Crystal record: Mg4ZnTe5 (R-3m)

Mg4ZnTe5 was built from Cd4ZnSe5 (R-3m; itself made from CdSe by substitution) by replacing Cd by Mg, then replacing Se by Te.

How was it computed?
Structure relaxed by r2SCAN in the program VASP. Also run on that structure: the hybrid HSE06 (VASP). Relaxed separately: PBEsol (VASP) and the machine-learned potential PET-MAD-S 1.6.

Computing times, on virtual CPUs of a shared Intel Xeon server
Method | k-points | One run
r2SCAN (VASP) | 8×8×8 | 4 min on 8 CPUs
PBEsol (VASP) | 8×8×8 | 4.1 min on 1 CPU
r2SCAN+D4 (VASP) | 8×8×8 | 4.1 min on 16 CPUs
HSE06 (VASP) | 5×5×5 | 18 min on 16 CPUs
PET-MAD-S 1.6 | n/a | under 1 s on 1 CPU
One run is the wall time to compute the 10-atom cell from scratch, at fixed geometry with those k-points, plus any analysis of its bands, orbitals and charges, which differs between methods.

A machine-learned potential finds that this structure, once disturbed, distorts and gains at least 29 meV per atom. Spin-orbit coupling is left out of the properties listed below, though the crystal holds Te. Optical values are for the mean permittivity over polarisations, from direct transitions, broadened by 0.1 eV or more, and lack excitons, local fields and phonons. They have a k-mesh of their own (12×12×12), which can leave them a few per cent off. The onset of absorption is not the band gap. In tests on known crystals, it was typically 23% too low in PBEsol and 8% too low in r2SCAN. In tests on transparent crystals, the index at 589 nm was typically 11% too high in PBEsol and 6% too high in r2SCAN. In tests on known crystals, the index and extinction at 193 nm were typically 0.1 off, and at times 0.6. A method whose gap is too narrow can find absorption in a crystal that is really transparent at that wavelength.

Where are the atoms?
The crystal is trigonal, R-3m (No. 166, hexagonal axes), with a = 4.173 Å, c = 51.205 Å. Its sites are Zn 3a (0, 0, 0); Te 6c (0, 0, 0.3017), 6c (0, 0, 0.0994), 3b (0, 0, 1/2); Mg 6c (0, 0, 0.3992), 6c (0, 0, 0.2003).

What does the calculation predict?
Property | Method and value
Band gap (eV) | r2SCAN gives 0.17, HSE06 gives 0.34, PBEsol gives 0.00
Formation energy (eV/atom) | r2SCAN gives −0.815, PBEsol gives −0.672, PET-MAD-S 1.6 gives −0.835
Volume per atom (Å³) | r2SCAN gives 25.75, PBEsol gives 25.18, PET-MAD-S 1.6 gives 25.89
Onset of strong absorption (10 per μm), in eV | r2SCAN gives 2.31
Reflectance at 589 nm (%) | r2SCAN gives 32.6, PBEsol gives 37.0
Refractive index at 589 nm | r2SCAN gives 3.65, PBEsol gives 4.03
Extinction coefficient at 193 nm | r2SCAN gives 2.63, PBEsol gives 2.65

Local-orbital vdW-DF in the program SIESTA disagrees on the volume per atom, giving 27.84 Å³.

What is known of its stability?
At 0 K, PET-MAD-S 1.6 finds no imaginary vibration in a supercell of 40 atoms.